Orthorhombic Sr2InSi from first principles

The starting structure is a calculated one from the Alexandria database (agm003180579).

Structure relaxed by r2SCAN in our DFT code. Relaxed separately: the hybrid HSE06 (our DFT code).

Computing times, on virtual CPUs of a shared AMD EPYC server
Method | k-points | One run
r2SCAN (our DFT code) | 8×8×8 | 53 s on 1 CPU
r2SCAN-L (VASP) | 8×8×8 | not given
MS2 (GPAW) | 8×8×8 | not given
HSE06 (our DFT code) | 7×7×7 | 51 s on 4 CPUs
HSEsol (our DFT code) | 7×7×7 | 53 s on 4 CPUs
One run is the wall time to compute the 4-atom cell from scratch, at fixed geometry with those k-points, plus any analysis of its bands, orbitals and charges, which differs between methods.

The plasma energy is the unscreened one, from the bands' slopes on the Fermi surface, which was sampled on a fine grid of its own, and not on the k-mesh. It is not the plasmon's energy, which is shifted by transitions between bands. Among metals that have been measured, Drude fits to optical data mostly come within 10% of such values for simple and noble metals. They are up to about 40% lower for transition metals and their compounds, and lower still for strongly correlated ones. The mean over directions is a root mean square. The resistivity is only the part that phonons cause in a perfect, ordered crystal, by the Boltzmann equation with harmonic phonons and no thermal expansion. In tests, half of 74 compounds measured 1.1 to 2 times r2SCAN's value, or 1.2 to 2.1 times PBEsol's, in part from their defects. A quarter measured more, carbides often several times as much, and a few about a third less than was computed. The mean over directions is the inverse of the mean conductivity, and is near a polycrystal's value. HSE06 tends to make a metal's bands too wide and its moments too large, so a GGA is often nearer to measurement.

Property | r2SCAN | HSE06
Formation energy (eV/atom) | −0.538 | −0.452
Volume per atom (Å³) | 32.06 | 32.13
Resistivity from phonons at 300 K (mean over directions), in μΩ cm | 56.5 | n/a
Drude plasma energy (mean over directions), in eV | 2.20 | n/a

It has no band gap in r2SCAN. It has none in HSE06 or HSEsol either.

At 0 K, r2SCAN finds no imaginary vibration in a supercell of 108 atoms.

data_Sr2InSi
_symmetry_space_group_name_H-M 'Amm2'
_symmetry_Int_Tables_number 38
_cell_length_a 4.433
_cell_length_b 4.812
_cell_length_c 12.025
_cell_angle_alpha 90
_cell_angle_beta 90
_cell_angle_gamma 90
loop_
_atom_site_label
_atom_site_fract_x
_atom_site_fract_y
_atom_site_fract_z
Si1 0.5 0 0.4331
Sr1 0 0 0.9999
Sr2 0.5 0 0.7186
In1 0 0 0.2971